Relaxed structures: GaN

A uniaxial stress strained GaN along [11-20]. Positive strain is tensile. The atoms and the rest of the lattice relaxed, so that the only stress is the imposed one.

GaN (P63mc), -1% uniaxial strain along [11-20], relaxed in PBE (VASP):
{"group": "Cmc2_1", "cell": {"a": 3.187, "b": 5.593, "c": 5.252}, "sites": [["Ga", "4a", 0, 0.3337, 0.5005], ["N", "4a", 0, 0.3346, 0.1245]]}

GaN (P63mc), -0.5% uniaxial strain along [11-20], relaxed in PBE (VASP):
{"group": "Cmc2_1", "cell": {"a": 3.203, "b": 5.584, "c": 5.248}, "sites": [["Ga", "4a", 0, 0.3335, 0.5007], ["N", "4a", 0, 0.334, 0.1243]]}

GaN (P63mc), +0.5% uniaxial strain along [11-20], relaxed in PBE (VASP):
{"group": "Cmc2_1", "cell": {"a": 3.235, "b": 5.567, "c": 5.24}, "sites": [["Ga", "4a", 0, 0.3332, 0.0011], ["N", "4a", 0, 0.3327, 0.6239]]}

GaN (P63mc), +1% uniaxial strain along [11-20], relaxed in PBE (VASP):
{"group": "Cmc2_1", "cell": {"a": 3.251, "b": 5.558, "c": 5.236}, "sites": [["Ga", "4a", 0, 0.333, 0.0013], ["N", "4a", 0, 0.3321, 0.6237]]}

GaN (P63mc), +1% uniaxial strain along [11-20], other dimensions held, relaxed in PBE (VASP):
{"group": "Cmc2_1", "cell": {"a": 3.251, "b": 5.575, "c": 5.244}, "sites": [["Ga", "4a", 0, 0.3331, 0.0013], ["N", "4a", 0, 0.3324, 0.6238]]}
